Relaxed structures: CuGeAsSe

In CuGeAsSe, every Se atom was replaced by S or Te. Each began in the structure of CuGeAsSe, and the atoms and the lattice relaxed within its symmetry.

CuGeAsSe (R3m), relaxed in vdW-DF3-opt2 (Quantum ESPRESSO):
{"group": "R3m", "cell": {"a": 3.972, "c": 19.349}, "sites": [["As", "3a", 0, 0, 0.1225], ["Cu", "3a", 0, 0, 0.9993], ["Ge", "3a", 0, 0, 0.5102], ["Se", "3a", 0, 0, 0.6347]]}

CuGeAsSe (R3m), relaxed in r2SCAN+rVV10 (our DFT code):
{"group": "R3m", "cell": {"a": 3.93, "c": 19.25}, "sites": [["As", "3a", 0, 0, 0.8771], ["Cu", "3a", 0, 0, 0.9993], ["Ge", "3a", 0, 0, 0.4899], ["Se", "3a", 0, 0, 0.367]]}

CuGeAsSe (R3m), relaxed in HSE06 (our DFT code):
{"group": "R3m", "cell": {"a": 3.957, "c": 19.405}, "sites": [["As", "3a", 0, 0, 0.124], ["Cu", "3a", 0, 0, 0.0003], ["Ge", "3a", 0, 0, 0.5108], ["Se", "3a", 0, 0, 0.6315]]}

CuGeAsSe (R3m), relaxed in vdW-DF-cx (SIESTA):
{"group": "R3m", "cell": {"a": 4.0, "c": 19.421}, "sites": [["As", "3a", 0, 0, 0.1222], ["Cu", "3a", 0, 0, 0.9988], ["Ge", "3a", 0, 0, 0.5101], ["Se", "3a", 0, 0, 0.6356]]}

CuGeAsS (R3m), relaxed in HSE06 (our DFT code):
{"group": "R3m", "cell": {"a": 3.859, "c": 18.914}, "sites": [["As", "3a", 0, 0, 0.1249], ["Cu", "3a", 0, 0, 0.996], ["Ge", "3a", 0, 0, 0.5146], ["S", "3a", 0, 0, 0.6312]]}

CuGeAsS (R3m), relaxed in vdW-DF-cx (SIESTA):
{"group": "R3m", "cell": {"a": 3.876, "c": 18.917}, "sites": [["As", "3a", 0, 0, 0.1228], ["Cu", "3a", 0, 0, 0.9936], ["Ge", "3a", 0, 0, 0.5149], ["S", "3a", 0, 0, 0.6354]]}

CuGeAsTe (R3m), relaxed in vdW-DF3-opt2 (Quantum ESPRESSO):
{"group": "R3m", "cell": {"a": 4.142, "c": 20.176}, "sites": [["As", "3a", 0, 0, 0.8774], ["Cu", "3a", 0, 0, 0.9941], ["Ge", "3a", 0, 0, 0.4964], ["Te", "3a", 0, 0, 0.3653]]}

CuGeAsTe (R3m), relaxed in r2SCAN+rVV10 (our DFT code):
{"group": "R3m", "cell": {"a": 4.092, "c": 20.032}, "sites": [["As", "3a", 0, 0, 0.8773], ["Cu", "3a", 0, 0, 0.9938], ["Ge", "3a", 0, 0, 0.496], ["Te", "3a", 0, 0, 0.3661]]}

CuGeAsTe (R3m), relaxed in HSE06 (our DFT code):
{"group": "R3m", "cell": {"a": 4.109, "c": 20.206}, "sites": [["As", "3a", 0, 0, 0.8767], ["Cu", "3a", 0, 0, 0.9942], ["Ge", "3a", 0, 0, 0.495], ["Te", "3a", 0, 0, 0.3674]]}

CuGeAsTe (R3m), relaxed in vdW-DF-cx (SIESTA):
{"group": "R3m", "cell": {"a": 4.158, "c": 20.232}, "sites": [["As", "3a", 0, 0, 0.8777], ["Cu", "3a", 0, 0, 0.9948], ["Ge", "3a", 0, 0, 0.4962], ["Te", "3a", 0, 0, 0.3646]]}

CuGeAsS (R3m), held on the lattice of CuGeAsSe, relaxed in r2SCAN (our DFT code):
{"group": "R3m", "cell": {"a": 3.949, "c": 19.326}, "sites": [["As", "3a", 0, 0, 0.8753], ["Cu", "3a", 0, 0, 0.0034], ["Ge", "3a", 0, 0, 0.4857], ["S", "3a", 0, 0, 0.3689]]}

CuGeAsS (R3m), held on the lattice of CuGeAsSe, relaxed in PBEsol (our DFT code):
{"group": "R3m", "cell": {"a": 3.936, "c": 19.183}, "sites": [["As", "3a", 0, 0, 0.1237], ["Cu", "3a", 0, 0, 0.9953], ["Ge", "3a", 0, 0, 0.5144], ["S", "3a", 0, 0, 0.6332]]}

CuGeAsS (R3m), held on the lattice of CuGeAsSe, relaxed in HSE06 (our DFT code):
{"group": "R3m", "cell": {"a": 3.957, "c": 19.404}, "sites": [["As", "3a", 0, 0, 0.1263], ["Cu", "3a", 0, 0, 0.9954], ["Ge", "3a", 0, 0, 0.5151], ["S", "3a", 0, 0, 0.63]]}

CuGeAsS (R3m), held on the lattice of CuGeAsSe, relaxed in vdW-DF-cx (SIESTA):
{"group": "R3m", "cell": {"a": 4.0, "c": 19.42}, "sites": [["As", "3a", 0, 0, 0.1238], ["Cu", "3a", 0, 0, 0.9937], ["Ge", "3a", 0, 0, 0.5147], ["S", "3a", 0, 0, 0.6345]]}
